Relaxed structures: Al5N2P2As

One point defect at a time was put into Al5N2P2As: N vacancy (site 1 of 2); Cu interstitial. The perfect cell has 30 atoms. Its lattice was held, and the atoms relaxed.

A neutral N vacancy (site 1 of 2) in Al5N2P2As (R3m), 30-atom cell, relaxed in PBEsol (VASP):
29
Lattice="5.3541 -3.0912 0 5.3541 3.0912 0 -1.7847 1.0304 14.9575" pbc="T T T"
As 5.337 -1.03 0.829
As 3.561 2.076 0.829
As 1.742 -1.006 0.878
Al 1.782 -1.029 3.312
Al 5.41 -0.985 3.283
Al 3.558 1.989 3.283
P 3.619 -2.089 4.181
P 1.777 1.019 4.32
P 5.36 1.042 4.32
Al 2.991 -1.727 6.386
Al 5.351 0.664 6.696
Al 2.1 1.217 6.696
N 3.579 -0.059 7.044
N 7.195 0.021 7.044
Al 0.601 -0.347 8.341
Al 3.591 0.037 8.989
Al 7.117 -0.037 8.989
N 1.991 -1.149 9.441
N 5.336 -0.613 9.466
N 3.199 1.867 9.466
Al 1.775 -1.025 11.31
Al 5.342 -0.965 11.282
Al 3.506 2.038 11.282
P 3.572 -2.062 12.278
P 1.728 1.035 12.34
P 5.322 1.077 12.34
Al 3.56 -2.055 14.602
Al 1.743 1.029 14.653
Al 5.335 1.068 14.653

A neutral Cu interstitial in Al5N2P2As (R3m), 30-atom cell, relaxed in PBEsol (VASP):
31
Lattice="5.3541 -3.0912 0 5.3541 3.0912 0 -1.7847 1.0304 14.9575" pbc="T T T"
As 3.516 2.105 0.699
As 5.332 -1.011 0.769
As 7.071 2.089 0.787
Al 3.699 2.193 3.098
Al 5.56 -0.927 3.178
Al 1.925 -0.83 3.191
P 3.701 -1.93 4.133
P 5.478 1.155 4.135
P 1.994 1.205 4.347
Cu 0.342 0.251 5.473
Al 3.4 -1.821 6.501
Al 5.43 0.843 6.501
Al 2.874 1.713 6.586
N 3.719 0.008 7.049
N 7.175 0.206 7.047
N 4.622 2.72 6.982
Al 5.12 3.01 8.834
Al 3.453 -0.042 8.944
Al 6.998 0.001 8.944
N 5.214 -1.112 9.345
N 6.952 2.061 9.344
N 3.349 1.988 9.395
Al 5.218 -1.101 11.256
Al 3.381 2.007 11.298
Al 6.962 2.057 11.254
P 5.199 0.98 12.228
P 8.756 1.004 12.23
P 1.619 0.985 12.32
Al 3.539 -2.022 14.567
Al 1.73 1.03 14.643
Al 5.286 1.079 14.566
